Computed properties of Ti2InS (R3m)

The starting structure is a calculated one from the Alexandria database (agm005103576).

The geometry is from PBEsol (our DFT code, 420 eV cutoff) under symmetry constraints. Single-point runs followed with the hybrid HSE06 (our DFT code). Values from the machine-learned potential PET-OMAD-S follow a separate relaxation.

Computing times, on virtual CPUs of a shared AMD EPYC server
Method | k-points | One run
PBEsol (our DFT code) | 12×12×12 | 44 s on 1 CPU
r2SCAN (VASP) | 12×12×12 | not given
HSE06 (our DFT code) | 11×11×11 | 88 s on 8 CPUs
PET-OMAD-S | n/a | under 1 s on 1 CPU
One run is the wall time to compute the 4-atom cell from scratch, at fixed geometry with those k-points, plus any analysis of its bands, orbitals and charges, which differs between methods.

The formation energy's elemental references include the S8 molecule. The Fermi velocity is from interpolated bands, which at times puts it 10 to 20% too low. HSE06 tends to make a metal's bands too wide and its moments too large, so a GGA is often nearer to measurement. The density of states is a broadened average over interpolated bands, and can be 20% or more from the value at the Fermi level itself.

Trigonal, R3m (No. 160, hexagonal axes), with a = 3.339 Å, c = 21.383 Å
S 3a (0, 0, 0.6057)
Ti 3a (0, 0, 0.0002), 3a (0, 0, 0.2112)
In 3a (0, 0, 0.4380)

Property | Method and value
Formation energy (eV/atom) | PBEsol gives −0.897, PET-OMAD-S gives −0.901
Volume per atom (Å³) | PBEsol gives 17.21, PET-OMAD-S gives 17.19
Bulk modulus (GPa) | PBEsol gives 111, PET-OMAD-S gives 103
Density of states at E_F (states/eV per atom) | PBEsol gives 0.78, HSE06 gives 0.52
Shear modulus (GPa) | PBEsol gives 65, PET-OMAD-S gives 55
Debye temperature from elasticity (K) | PBEsol gives 426, PET-OMAD-S gives 393
Highest phonon at Γ (cm⁻¹) | PBEsol gives 426, PET-OMAD-S gives 416
Mean Fermi velocity (10⁵ m/s) | PBEsol gives 2.6, HSE06 gives 3.6

It has no band gap in PBEsol, and the states at the Fermi level are mainly Ti d. It has none in HSE06 either.

At 0 K, PBEsol finds no imaginary vibration at the zone centre.